Relaxed structures: PbCdS2

Films of PbCdS2 with (11-20) faces were cut to different thicknesses. Each has the bulk's composition, and bare surfaces. Indices refer to the conventional cell of the ordered crystal (R-3m). The in-plane lattice was held at the bulk's, and all atoms relaxed.

The (11-20) surface of PbCdS2 (R-3m), 4.0 Å film, relaxed in PBEsol (Quantum ESPRESSO):
8
Lattice="6.9075 -0.0011 0 -2.3143 6.5286 0 0 0 15.0001" pbc="T T F"
Pb -1.157 3.264 6.478
S 1.228 1.316 6.566
S 3.365 5.211 6.566
Cd 3.454 -0.001 7.29
Cd 2.297 3.264 7.71
S 4.523 1.947 8.434
S 0.071 4.58 8.434
Pb 0 0 8.522

The (11-20) surface of PbCdS2 (R-3m), 6.0 Å film, relaxed in PBEsol (Quantum ESPRESSO):
12
Lattice="6.9075 -0.0011 0 -2.3143 6.5286 0 0 0 17.0001" pbc="T T F"
Pb -1.157 3.264 6.452
S 1.561 1.548 6.551
S 3.032 4.979 6.551
Cd 3.454 -0.001 6.755
Pb 0 0 8.5
S 4.692 1.873 8.5
Cd 2.297 3.264 8.5
S -0.099 4.655 8.5
Cd 3.454 -0.001 10.245
S 1.561 1.548 10.449
S 3.032 4.979 10.449
Pb -1.157 3.264 10.548

The (11-20) surface of PbCdS2 (R-3m), 8.0 Å film, relaxed in PBEsol (Quantum ESPRESSO):
16
Lattice="6.9075 -0.0011 0 -2.3143 6.5286 0 0 0 19.0002" pbc="T T F"
S 1.297 1.364 6.245
S 3.297 5.163 6.245
Pb -1.157 3.264 6.272
Cd 3.454 -0.001 6.884
Cd 2.297 3.264 7.521
Pb 0 0 8.249
S 4.51 1.891 8.209
S 0.083 4.636 8.209
S 1.24 1.372 10.791
Pb -1.157 3.264 10.752
S 3.353 5.155 10.791
Cd 3.454 -0.001 11.479
Cd 2.297 3.264 12.116
Pb 0 0 12.728
S 4.454 1.899 12.755
S 0.139 4.629 12.755
